K2PbTiTe4 (P2/m)

This crystal was modelled from K2PbZrTe4 (P2/m) by replacing Zr by Ti.

How was it computed?
r2SCAN: meta-GGA DFT (our DFT code), gave the structure
HSE06: hybrid DFT (our DFT code), relaxed for itself
PBEsol: plane-wave DFT (our DFT code), relaxed for itself
SevenNet-0: machine-learned potential, relaxed for itself

Computing times, on virtual CPUs of a shared AMD EPYC server
Method | k-points | One run
r2SCAN (our DFT code) | 3×6×3 | 66 s on 1 CPU
r2SCAN (VASP) | 3×6×3 | not given
PBEsol (our DFT code) | 3×6×3 | 35 s on 1 CPU
HSE06 (our DFT code) | 2×4×2 | 94 s on 1 CPU
SevenNet-0 | n/a | under 1 s on 1 CPU
One run is the wall time to compute the 8-atom cell from scratch, at fixed geometry with those k-points, plus any analysis of its bands, orbitals and charges, which differs between methods. Semilocal runs correct the energies, forces and stresses of HSE06 (our DFT code) for a coarse k-mesh, and a single run's time leaves them out.

Spin-orbit coupling is left out of the properties listed below, though the crystal holds Pb and Te. The HSE06 k-mesh is coarse, which can put its gap about 0.1 eV off.

What does the calculation predict?
Property | r2SCAN | HSE06 | PBEsol | SevenNet-0
Band gap (eV) | 0.00 | 0.35 | 0.00 | n/a
Formation energy (eV/atom) | −0.901 | −0.850 | −0.717 | −0.809
Volume per atom (Å³) | 34.24 | 34.26 | 32.95 | 35.15
Bulk modulus (GPa) | n/a | n/a | 29 | 25
Harmonic-mean hole mass (m_e) | n/a | 0.24 | n/a | n/a
Shear modulus (GPa) | n/a | n/a | 17 | 10
Debye temperature from elasticity (K) | n/a | n/a | 186 | 144

It has no band gap in r2SCAN. LMBJ in the program VASP has no result, as it failed a test of convergence.

What is known of its stability?
At 0 K, r2SCAN finds it unstable, with imaginary vibration at the zone centre (down to 61i cm⁻¹).

Where are the atoms?
The crystal is monoclinic (P2/m). Its primitive cell in extended XYZ format, in Å:
8
Lattice="7.8325 0 0.009 0 4.3326 0 -2.3752 0 8.0702" pbc="T T T"
K 0 0 0
K 3.916 2.166 0.005
Ti 2.729 0 4.04
Te 0.455 0 5.675
Te 5.002 0 2.404
Te 1.588 2.166 2.49
Te 3.869 2.166 5.59
Pb -1.188 2.166 4.035

K has 6 Te at 3.41 to 3.71 Å; Ti has 6 Te at 2.80 to 2.90 Å.